Relaxed structures: WReP4

In WReP4, every Re atom was replaced by Cr or Os. Each began in the structure of WReP4, and the atoms and the lattice relaxed within its symmetry.

WReP4 (Cm), relaxed in PBE (VASP):
{"group": "Cm", "cell": {"a": 11.148, "b": 3.145, "c": 5.036, "beta": 90.69}, "sites": [["P", "2a", 0.0681, 0.5, 0.1194], ["P", "2a", 0.2, 0.5, 0.8011], ["P", "2a", 0.298, 0, 0.3051], ["P", "2a", 0.432, 0, 0.6225], ["Re", "2a", 0.0979, 0, 0.4967], ["W", "2a", 0.4039, 0.5, 0.0052]]}

WCrP4 (Cm), held on the lattice of WReP4, relaxed in PBE (VASP):
{"group": "Cm", "cell": {"a": 11.155, "b": 3.139, "c": 5.045, "beta": 91.0}, "sites": [["Cr", "2a", 0.0945, 0, 0.4992], ["P", "2a", 0.0705, 0.5, 0.1301], ["P", "2a", 0.1967, 0.5, 0.7957], ["P", "2a", 0.2964, 0, 0.3067], ["P", "2a", 0.4358, 0, 0.6174], ["W", "2a", 0.4061, 0.5, 0.0009]]}
